Trigonal V3MnFeGe3 from first principles

The starting structure is that of Mn4FeGe3 (P-31m), with the Mn on one of its sites replaced by V.

Method
VASP relaxed the atoms and the lattice in PBE, with PBE PAW potentials (V_pv, Mn_pv, Fe_pv, Ge_d), a 520 eV cutoff, Gaussian smearing of 0.1 eV and 4×4×6 k-points along the computed cell's own vectors. The spins are collinear and spin–orbit coupling is left out, so no moment has an orbital part. An atom's moment is the part within a sphere round it, so the atoms' moments needn't add up to the cell's. In a test, such moments on V to Ni lay typically 0.2 to 0.4 μB from measured ordered moments. In a test, a search of spin orders like the one below ended with antiparallel spins for three in four known antiferromagnets, and with parallel ones for seven in eight ferromagnets.

Computing times, on virtual CPUs of a shared Intel Xeon server
Method | k-points | Work | Runs | Total CPU time
PBE (VASP) | 4×4×6 | 1 cell of 16 atoms, relaxed | 9 | 5.4 h
A total includes any relaxation, mostly from another method's geometry, and further runs for band edges, spin states, other properties or references, whose cells and meshes can differ.

A machine-learned potential finds that the relaxed structure, once disturbed, distorts and gains about 10 meV per atom or more. The PBE formation energy is against the pure elements, each relaxed by the same method, and has no fitted corrections. In a test on known compounds, such values lay typically 0.05 eV per atom from measured enthalpies, and over 0.18 in one case of ten. It doesn't show whether the crystal is stable against other compounds.

Results
Property | Method and value
Net spin moment of the 16-atom cell | PBE gives 0.00 μB
Formation energy | PBE gives −0.218 eV/atom
Volume | PBE gives 13.45 Å³ per atom

In PBE the state given has antiparallel spins that cancel, and no gap or one of under 0.1 eV. Its spins started with sizes of 4 μB on Mn and 3 μB on Fe. The crystal was first relaxed from a start with parallel spins, and two other patterns of signs were then tried at that geometry. The lower lay 34 meV per atom of Fe or Mn below the first state, so it was relaxed in its turn and is the one given. The first had parallel spins, with a net moment of 6.06 μB for this cell. An order that wasn't tried may lie lower. The relaxation kept the symmetry of the atoms and their starting spins. Any distortions of under 0.02 Å were then averaged out.

Structure
The crystal is trigonal (P-31m). Its 16-atom cell in fractional coordinates:
a, b, c = 7.129, 7.129, 4.887 Å; α, β, γ = 90°, 90°, 120°
V 0.7796 0.7796 0.2407
V 0.2204 0 0.2407
V 0 0.2204 0.2407
V 0.2204 0.2204 0.7593
V 0.7796 0 0.7593
V 0 0.7796 0.7593
Mn 0.3333 0.6667 0
Mn 0.6667 0.3333 0
Fe 0.6667 0.3333 0.5
Fe 0.3333 0.6667 0.5
Ge 0.4034 0.4034 0.2548
Ge 0.5966 0 0.2548
Ge 0 0.5966 0.2548
Ge 0.5966 0.5966 0.7452
Ge 0.4034 0 0.7452
Ge 0 0.4034 0.7452

Spin moments in μB, in the same order of atoms:
PBE: 0.00 0.00 0.00 0.00 0.00 0.00 2.08 −2.08 −1.64 1.64 0.00 0.00 0.00 0.00 0.00 0.00